Computed properties of HfTiN2Se (C2/m)

This crystal was modelled from Ti2N2S (P-3m1) by replacing S by Se, then replacing 50% of the Ti by Hf in an ordered pattern.

Method
r2SCAN: meta-GGA DFT (our DFT code), gave the structure
PBEsol: plane-wave DFT (our DFT code), relaxed for itself
PET-OMat-S: machine-learned potential, relaxed for itself

Computing times, on virtual CPUs of a shared AMD EPYC server
Method | k-points | One run
r2SCAN (our DFT code) | 10×10×10 | 4.1 min on 2 CPUs
r2SCAN (VASP) | 10×10×10 | not given
PBEsol (our DFT code) | 10×10×10 | 2.1 min on 2 CPUs
r2SCAN-L (VASP) | 10×10×10 | not given
r2SCAN+SOC (our DFT code) | 10×10×10 | 6.8 min on 8 CPUs
HSE06 (our DFT code) | 10×10×10 | 6.9 min on 16 CPUs
PET-OMat-S | n/a | under 1 s on 1 CPU
One run is the wall time to compute the 10-atom cell from scratch, at fixed geometry with those k-points, plus any analysis of its bands, orbitals and charges, which differs between methods.

The density of states is a broadened average over interpolated bands, and can be 20% or more from the value at the Fermi level itself.

Properties
Property | Method and value
Formation energy (eV/atom) | r2SCAN gives −1.676, PBEsol gives −1.549, PET-OMat-S gives −1.491
Volume per atom (Å³) | r2SCAN gives 14.01, PBEsol gives 13.68, PET-OMat-S gives 14.17
Bulk modulus (GPa) | PET-OMat-S gives 138
Density of states within 0.4 eV of E_F (states/eV per atom) | r2SCAN gives 0.08, PBEsol gives 0.11

It has no band gap in r2SCAN, and the states at the Fermi level are mainly Ti d and Se p.

Stability
At 0 K, PET-OMat-S finds no imaginary vibration in a supercell of 40 atoms. Its r2SCAN energy of mixing from Ti2N2Se and Hf2N2Se in the P-3m1 structure is +19 meV/atom.

Structure
The crystal is monoclinic (C2/m). Its primitive cell in fractional coordinates:
a, b, c = 3.536, 6.061, 7.452 Å; α, β, γ = 114.68°, 103.73°, 90°
N 0.8129 0.135 0.6258
N 0.3174 0.6642 0.6349
N 0.1826 0.8358 0.3651
N 0.6871 0.365 0.3742
Se 0.0043 0.014 0.0086
Se 0.4957 0.486 0.9914
Hf 0.6471 0.9791 0.2942
Hf 0.8529 0.5209 0.7058
Ti 0.1634 0.4942 0.3267
Ti 0.3366 0.0058 0.6733